Monoclinic As5SbSe4Te5 from first principles

As5SbSe4Te5 was modelled from Bi5SbSe4Te5 (Cm; itself made from Bi2Te3 by substitution) by replacing Bi by As.

How was it computed?
The geometry is from LDA (VASP, 450 eV cutoff) under symmetry constraints. Single-point runs followed with GLLB-SC (GPAW).

Computing times, on virtual CPUs of a shared server
Method | k-points | One run
LDA (VASP) | 7×7×3 | not given
GLLB-SC (GPAW) | 7×7×3 | 4.3 min on 6 CPUs
SCAN (VASP) | 7×7×3 | not given
One run is the wall time to compute the 15-atom cell from scratch, at fixed geometry with those k-points, plus any analysis of its bands, orbitals and charges, which differs between methods.

A machine-learned potential finds that this structure, once disturbed, distorts and gains at least 7 meV per atom. Spin-orbit coupling is left out of the properties listed below, though the crystal holds Te.

What does the calculation predict?
Property | Method and value
Band gap (eV) | GLLB-SC gives 0.15
Formation energy (eV/atom) | LDA gives −0.048
Volume per atom (Å³) | LDA gives 25.59

The machine-learned potential MACE-MPA-0 disagrees on the volume per atom, giving 29.53 Å³. The hybrid HSE06@PBE in the program GPAW has no result, as it needs a gap in the underlying bands, and they have none.

What is known of its stability?
At 0 K, the machine-learned potential MACE-MPA-0 finds it unstable, with imaginary vibration at the zone centre (down to 48i cm⁻¹).

Where are the atoms?
data_As5SbSe4Te5
_symmetry_space_group_name_H-M 'Cm'
_symmetry_Int_Tables_number 8
_cell_length_a 20.488
_cell_length_b 3.939
_cell_length_c 10.454
_cell_angle_alpha 90
_cell_angle_beta 114.49
_cell_angle_gamma 90
loop_
_atom_site_label
_atom_site_fract_x
_atom_site_fract_y
_atom_site_fract_z
Se1 0.5143 0 0.3363
Se2 0.1853 0 0.3372
Se3 0.8158 0 0.6675
Se4 0.3358 0 0.0067
Sb1 0.0689 0 0.7958
Te1 0.9985 0 0.0052
Te2 0.1589 0 0.6382
Te3 0.6698 0 0.0067
Te4 0.8522 0 0.3676
Te5 0.4635 0 0.6204
As1 0.3987 0 0.8151
As2 0.263 0 0.1983
As3 0.93 0 0.1926
As4 0.7473 0 0.8213
As5 0.598 0 0.191